Relaxed structures: LiS

Biaxial strain was applied to LiS in the (0001) plane. Positive strain is tensile. The atoms and the rest of the lattice relaxed, so that the only stress is the imposed one.

LiS (P63/mmc), relaxed in HSE06 (VASP):
{"group": "P6_3/mmc", "cell": {"a": 3.962, "c": 9.568}, "sites": [["Li", "2a", 0, 0, 0], ["Li", "2c", "1/3", "2/3", 0.25], ["S", "4f", "1/3", "2/3", 0.6391]]}

LiS (P63/mmc), relaxed in MS-PBEl (VASP):
{"group": "P6_3/mmc", "cell": {"a": 4.005, "c": 9.691}, "sites": [["Li", "2a", 0, 0, 0], ["Li", "2c", "1/3", "2/3", 0.25], ["S", "4f", "1/3", "2/3", 0.6392]]}

LiS (P63/mmc), +1.5% biaxial strain in the (0001) plane, relaxed in HSE06 (VASP):
{"group": "P6_3/mmc", "cell": {"a": 4.022, "c": 9.556}, "sites": [["Li", "2a", 0, 0, 0], ["Li", "2c", "1/3", "2/3", 0.25], ["S", "4f", "1/3", "2/3", 0.639]]}

LiS (P63/mmc), +1.5% biaxial strain in the (0001) plane, relaxed in PBEsol (VASP):
{"group": "P6_3/mmc", "cell": {"a": 3.997, "c": 9.403}, "sites": [["Li", "2a", 0, 0, 0], ["Li", "2c", "1/3", "2/3", 0.25], ["S", "4f", "1/3", "2/3", 0.6358]]}

LiS (P63/mmc), +1.5% biaxial strain in the (0001) plane, relaxed in r2SCAN (VASP):
{"group": "P6_3/mmc", "cell": {"a": 4.019, "c": 9.573}, "sites": [["Li", "2a", 0, 0, 0], ["Li", "2c", "1/3", "2/3", 0.25], ["S", "4f", "1/3", "2/3", 0.6383]]}

LiS (P63/mmc), +1.5% biaxial strain in the (0001) plane, relaxed in MS-PBEl (VASP):
{"group": "P6_3/mmc", "cell": {"a": 4.066, "c": 9.684}, "sites": [["Li", "2a", 0, 0, 0], ["Li", "2c", "1/3", "2/3", 0.25], ["S", "4f", "1/3", "2/3", 0.6391]]}

LiS (P63/mmc), +3% biaxial strain in the (0001) plane, relaxed in HSE06 (VASP):
{"group": "P6_3/mmc", "cell": {"a": 4.081, "c": 9.541}, "sites": [["Li", "2a", 0, 0, 0], ["Li", "2c", "1/3", "2/3", 0.25], ["S", "4f", "1/3", "2/3", 0.6388]]}

LiS (P63/mmc), +3% biaxial strain in the (0001) plane, relaxed in PBEsol (VASP):
{"group": "P6_3/mmc", "cell": {"a": 4.056, "c": 9.387}, "sites": [["Li", "2a", 0, 0, 0], ["Li", "2c", "1/3", "2/3", 0.25], ["S", "4f", "1/3", "2/3", 0.6355]]}

LiS (P63/mmc), +3% biaxial strain in the (0001) plane, relaxed in r2SCAN (VASP):
{"group": "P6_3/mmc", "cell": {"a": 4.079, "c": 9.556}, "sites": [["Li", "2a", 0, 0, 0], ["Li", "2c", "1/3", "2/3", 0.25], ["S", "4f", "1/3", "2/3", 0.6381]]}

LiS (P63/mmc), +3% biaxial strain in the (0001) plane, relaxed in MS-PBEl (VASP):
{"group": "P6_3/mmc", "cell": {"a": 4.126, "c": 9.681}, "sites": [["Li", "2a", 0, 0, 0], ["Li", "2c", "1/3", "2/3", 0.25], ["S", "4f", "1/3", "2/3", 0.6391]]}

LiS (P63/mmc), +4.5% biaxial strain in the (0001) plane, relaxed in HSE06 (VASP):
{"group": "P6_3/mmc", "cell": {"a": 4.141, "c": 9.528}, "sites": [["Li", "2a", 0, 0, 0], ["Li", "2c", "1/3", "2/3", 0.25], ["S", "4f", "1/3", "2/3", 0.6386]]}

LiS (P63/mmc), +4.5% biaxial strain in the (0001) plane, relaxed in PBEsol (VASP):
{"group": "P6_3/mmc", "cell": {"a": 4.115, "c": 9.371}, "sites": [["Li", "2a", 0, 0, 0], ["Li", "2c", "1/3", "2/3", 0.25], ["S", "4f", "1/3", "2/3", 0.6353]]}

LiS (P63/mmc), +4.5% biaxial strain in the (0001) plane, relaxed in r2SCAN (VASP):
{"group": "P6_3/mmc", "cell": {"a": 4.138, "c": 9.537}, "sites": [["Li", "2a", 0, 0, 0], ["Li", "2c", "1/3", "2/3", 0.25], ["S", "4f", "1/3", "2/3", 0.6378]]}

LiS (P63/mmc), +4.5% biaxial strain in the (0001) plane, relaxed in MS-PBEl (VASP):
{"group": "P6_3/mmc", "cell": {"a": 4.186, "c": 9.68}, "sites": [["Li", "2a", 0, 0, 0], ["Li", "2c", "1/3", "2/3", 0.25], ["S", "4f", "1/3", "2/3", 0.6391]]}

LiS (P63/mmc), +4.5% biaxial strain in the (0001) plane, other dimensions held, relaxed in HSE06 (VASP):
{"group": "P6_3/mmc", "cell": {"a": 4.141, "c": 9.568}, "sites": [["Li", "2a", 0, 0, 0], ["Li", "2c", "1/3", "2/3", 0.25], ["S", "4f", "1/3", "2/3", 0.639]]}

LiS (P63/mmc), +4.5% biaxial strain in the (0001) plane, other dimensions held, relaxed in PBEsol (VASP):
{"group": "P6_3/mmc", "cell": {"a": 4.115, "c": 9.42}, "sites": [["Li", "2a", 0, 0, 0], ["Li", "2c", "1/3", "2/3", 0.25], ["S", "4f", "1/3", "2/3", 0.6359]]}

LiS (P63/mmc), +4.5% biaxial strain in the (0001) plane, other dimensions held, relaxed in r2SCAN (VASP):
{"group": "P6_3/mmc", "cell": {"a": 4.138, "c": 9.582}, "sites": [["Li", "2a", 0, 0, 0], ["Li", "2c", "1/3", "2/3", 0.25], ["S", "4f", "1/3", "2/3", 0.6383]]}

LiS (P63/mmc), +4.5% biaxial strain in the (0001) plane, other dimensions held, relaxed in MS-PBEl (VASP):
{"group": "P6_3/mmc", "cell": {"a": 4.186, "c": 9.691}, "sites": [["Li", "2a", 0, 0, 0], ["Li", "2c", "1/3", "2/3", 0.25], ["S", "4f", "1/3", "2/3", 0.6392]]}
